Cr2Cu2C (P4/mmm)

This crystal was modelled from Cr2Fe2C (P4/mmm; itself made from Mn4N by substitution) by replacing Fe by Cu.

PBE: plane-wave DFT (VASP), gave the structure
PET-OMat-S: machine-learned potential, relaxed for itself
r2SCAN: meta-GGA DFT (VASP), at the PBE geometry

Computing times, on virtual CPUs of a shared server
Method | k-points | One run
PBE (VASP) | 10×10×10 | 4.9 min on 8 CPUs
r2SCAN (VASP) | 10×10×10 | 9.8 min on 4 CPUs
PET-OMat-S | n/a | under 1 s on 1 CPU
One run is the wall time to compute the 5-atom cell from scratch, at fixed geometry with those k-points, plus any analysis of its bands, orbitals and charges, which differs between methods.

A machine-learned potential finds that this structure, once disturbed, distorts and gains at least 17 meV per atom. The formation energy's elemental references include diamond-cubic C. Bulk Cr2Cu2C was computed with parallel spins. At its relaxed geometry under PBE, one antiparallel start ends about 30 meV per magnetic atom lower, so the moment, gap and stability given are not the ground state's. A review of the runs doubts the spin moment per atom and formation energy from r2SCAN (VASP), as the run may have ended in a false, metastable or unconverged electronic or spin state.

The crystal is tetragonal (P4/mmm). Its primitive cell in JSON:
{"lattice_angstrom": [[0.0, 3.9027, 0.0], [0.0, 0.0, 3.9027], [3.9423, 0.0, 0.0]], "species": ["C", "Cr", "Cr", "Cu", "Cu"], "fractional": [[0.5, 0.5, 0.5], [0.0, 0.0, 0.0], [0.5, 0.5, 0.0], [0.5, 0.0, 0.5], [0.0, 0.5, 0.5]]}

Formation energy (eV/atom): PET-OMat-S gives 0.524
Spin moment per atom (μB): r2SCAN gives 1.33
Volume per atom (Å³): PET-OMat-S gives 11.71
Bulk modulus (GPa): PET-OMat-S gives 141

PBE in the program Quantum ESPRESSO has no result, as it failed a test of convergence.

At 0 K, PET-OMat-S finds it unstable, with imaginary vibration in a supercell of 40 atoms (down to 83i cm⁻¹). In PBE it is unstable against its elements.